Relaxed structures: EuPd3

The outermost plane of Eu on both faces of a (111) film of EuPd3 was replaced by Sc, Y or La. The film has 12 atoms in its cell. They relaxed, at the in-plane lattice that an earlier step gave it.

A (111) film of EuPd3, about 7 Å thick, spin-polarized, relaxed in PBEsol:
12
Lattice="5.7949 0 0 -2.8975 5.0185 0 0 0 17.7323" pbc="T T F"
Eu 2.897 1.673 6.265
Pd 0 1.638 6.609
Pd -1.479 4.2 6.609
Pd 1.479 4.2 6.609
Pd 1.449 0.836 8.866
Pd 4.346 0.836 8.866
Eu 0 3.346 8.866
Pd 2.897 3.346 8.866
Pd 2.897 0.035 11.123
Pd 1.479 2.492 11.123
Pd 4.316 2.492 11.123
Eu 0 0 11.468

A (111) film of EuPd3, about 7 Å thick, spin-polarized, relaxed in r2SCAN:
12
Lattice="5.7949 0 0 -2.8975 5.0185 0 0 0 17.7323" pbc="T T F"
Eu 2.897 1.673 6.178
Pd 0 1.644 6.561
Pd -1.473 4.196 6.561
Pd 1.473 4.196 6.561
Pd 1.449 0.836 8.866
Pd 4.346 0.836 8.866
Eu 0 3.346 8.866
Pd 2.897 3.346 8.866
Pd 2.897 0.028 11.172
Pd 1.473 2.495 11.172
Pd 4.322 2.495 11.172
Eu 0 0 11.555

A (111) film of EuPd3, about 7 Å thick, with Sc for the outermost Eu, spin-polarized, relaxed in PBEsol:
12
Lattice="5.7949 0 0 -2.8975 5.0185 0 0 0 18.2031" pbc="T T F"
Pd 0 1.634 6.826
Pd -1.482 4.202 6.826
Pd 1.482 4.202 6.826
Sc 2.897 1.673 6.972
Pd 1.449 0.836 9.102
Pd 4.346 0.836 9.102
Eu 0 3.346 9.102
Pd 2.897 3.346 9.102
Sc 0 0 11.231
Pd 2.897 0.039 11.377
Pd 1.482 2.49 11.377
Pd 4.312 2.49 11.377

A (111) film of EuPd3, about 7 Å thick, with Sc for the outermost Eu, spin-polarized, relaxed in r2SCAN:
12
Lattice="5.7949 0 0 -2.8975 5.0185 0 0 0 18.2031" pbc="T T F"
Pd 0 1.637 6.777
Pd -1.48 4.2 6.777
Pd 1.48 4.2 6.777
Sc 2.897 1.673 6.946
Pd 1.449 0.836 9.102
Pd 4.346 0.836 9.102
Eu 0 3.346 9.102
Pd 2.897 3.346 9.102
Sc 0 0 11.257
Pd 2.897 0.036 11.426
Pd 1.48 2.491 11.426
Pd 4.315 2.491 11.426

A (111) film of EuPd3, about 7 Å thick, with Y for the outermost Eu, spin-polarized, relaxed in PBEsol:
12
Lattice="5.7949 0 0 -2.8975 5.0185 0 0 0 18.2031" pbc="T T F"
Pd 0 1.641 6.809
Y 2.897 1.673 6.756
Pd -1.476 4.198 6.809
Pd 1.476 4.198 6.809
Pd 1.449 0.836 9.102
Pd 4.346 0.836 9.102
Eu 0 3.346 9.102
Pd 2.897 3.346 9.102
Y 0 0 11.447
Pd 2.897 0.032 11.395
Pd 1.476 2.494 11.395
Pd 4.319 2.494 11.395

A (111) film of EuPd3, about 7 Å thick, with Y for the outermost Eu, spin-polarized, relaxed in r2SCAN:
12
Lattice="5.7949 0 0 -2.8975 5.0185 0 0 0 18.2031" pbc="T T F"
Y 2.897 1.673 6.714
Pd 0 1.645 6.756
Pd -1.473 4.196 6.756
Pd 1.473 4.196 6.756
Pd 1.449 0.836 9.102
Pd 4.346 0.836 9.102
Eu 0 3.346 9.102
Pd 2.897 3.346 9.102
Pd 2.897 0.028 11.447
Pd 1.473 2.495 11.447
Pd 4.322 2.495 11.447
Y 0 0 11.489

A (111) film of EuPd3, about 7 Å thick, with La for the outermost Eu, spin-polarized, relaxed in PBEsol:
12
Lattice="5.7949 0 0 -2.8975 5.0185 0 0 0 18.2031" pbc="T T F"
La 2.897 1.673 6.536
Pd 0 1.648 6.806
Pd -1.47 4.195 6.806
Pd 1.47 4.195 6.806
Pd 1.449 0.836 9.102
Pd 4.346 0.836 9.102
Eu 0 3.346 9.102
Pd 2.897 3.346 9.102
Pd 2.897 0.025 11.397
Pd 1.47 2.497 11.397
Pd 4.325 2.497 11.397
La 0 0 11.667

A (111) film of EuPd3, about 7 Å thick, with La for the outermost Eu, spin-polarized, relaxed in r2SCAN:
12
Lattice="5.7949 0 0 -2.8975 5.0185 0 0 0 18.2031" pbc="T T F"
La 2.897 1.673 6.457
Pd 0 1.652 6.75
Pd -1.467 4.192 6.75
Pd 1.467 4.192 6.75
Pd 1.449 0.836 9.102
Pd 4.346 0.836 9.102
Eu 0 3.346 9.102
Pd 2.897 3.346 9.102
Pd 2.897 0.021 11.453
Pd 1.467 2.499 11.453
Pd 4.328 2.499 11.453
La 0 0 11.746
